CoBi2O4 (P42/mbc)

The starting structure is that of NiSb2O4 (P42/mbc), with Ni replaced by Co, and Sb replaced by Bi.

VASP relaxed the atoms and the lattice in PBE+U, with PBE PAW potentials (O, Co, Bi), a 520 eV cutoff, Gaussian smearing of 0.05 eV, U = 3.32 eV on Co d and 3×3×4 k-points along the computed cell's own vectors. r2SCAN was run once at that geometry, with no U, from the same starting spins. The spins are collinear and spin–orbit coupling is left out, so no moment has an orbital part. An atom's moment is the part within a sphere round it, so the atoms' moments needn't add up to the cell's. In a test, such moments on V to Ni lay typically 0.2 to 0.4 μB from measured ordered moments. In a test, a search of spin orders like the one below ended with antiparallel spins for three in four known antiferromagnets, and with parallel ones for seven in eight ferromagnets.

Computing times, on virtual CPUs of a shared Intel Xeon server
Method | k-points | Work | Runs | Total CPU time
PBE+U (VASP) | 3×3×4 | 1 cell of 28 atoms, relaxed | 6 | 2.1 h
r2SCAN (VASP) | 3×3×4 | 1 cell of 28 atoms, fixed geometry | 1 | 68 min
A total includes any relaxation, mostly from another method's geometry, and further runs for band edges, spin states, other properties or references, whose cells and meshes can differ.

A machine-learned potential finds that the relaxed structure, once disturbed, distorts and gains about 11 meV per atom or more. The PBE+U formation energy is against the pure elements, each relaxed by the same method but with no U on Co. It includes the fitted corrections of Wang et al. (2021) that the Materials Project uses: −0.687 eV for each O and −1.638 eV for each Co. In a test on known compounds, such values lay typically 0.05 eV per atom from measured enthalpies, and over 0.18 in one case of ten. It doesn't show whether the crystal is stable against other compounds.

The crystal is tetragonal (P42/mbc). Its 28-atom cell in extended XYZ format, in Å:
28
Lattice="8.527 0 0 0 8.527 0 0 0 6.4722" pbc="T T T"
O 7.305 3.53 3.236
O 1.222 4.997 3.236
O 3.53 1.222 0
O 4.997 7.305 0
O 7.794 3.042 0
O 5.485 7.794 3.236
O 3.042 0.733 3.236
O 0.733 5.485 0
O 5.73 1.467 4.854
O 7.06 5.73 1.618
O 1.467 2.797 1.618
O 2.797 7.06 4.854
O 5.73 1.467 1.618
O 7.06 5.73 4.854
O 1.467 2.797 4.854
O 2.797 7.06 1.618
Co 4.263 0 4.854
Co 4.263 0 1.618
Co 0 4.263 1.618
Co 0 4.263 4.854
Bi 7.097 7.127 0
Bi 1.4 7.097 3.236
Bi 7.127 1.43 3.236
Bi 1.43 1.4 0
Bi 5.694 2.864 0
Bi 2.833 5.663 0
Bi 5.663 5.694 3.236
Bi 2.864 2.833 3.236

Spin moments in μB, in the same order of atoms:
PBE+U: −0.05 −0.05 0.05 0.05 −0.05 0.05 0.05 −0.05 0.02 −0.02 −0.02 0.02 0.02 −0.02 −0.02 0.02 2.71 2.71 −2.71 −2.71 −0.01 0.01 0.01 −0.01 0.01 0.01 −0.01 −0.01
r2SCAN: −0.06 −0.06 0.06 0.06 −0.06 0.06 0.06 −0.06 0.02 −0.02 −0.02 0.02 0.02 −0.02 −0.02 0.02 2.67 2.67 −2.67 −2.67 −0.01 0.01 0.01 −0.01 0.01 0.01 −0.01 −0.01

Property | Method and value
Net spin moment of the 28-atom cell | PBE+U gives 0.00 μB, r2SCAN gives 0.00 μB
Formation energy | PBE+U gives −1.487 eV/atom
Volume | PBE+U gives 16.81 Å³ per atom

In PBE+U the state given has antiparallel spins that cancel, and a gap at the computed k-points. Its spins started with sizes of 4 μB on Co. The crystal was first relaxed from a start with parallel spins, and two other patterns of signs were then tried at that geometry. The lower lay 8 meV per atom of Co below the first state, so it was relaxed in its turn and is the one given. The first had parallel spins, with a net moment of 12.00 μB for this cell. So small a difference leaves the true order open. The relaxation kept the symmetry of the atoms and their starting spins. Any distortions of under 0.02 Å were then averaged out.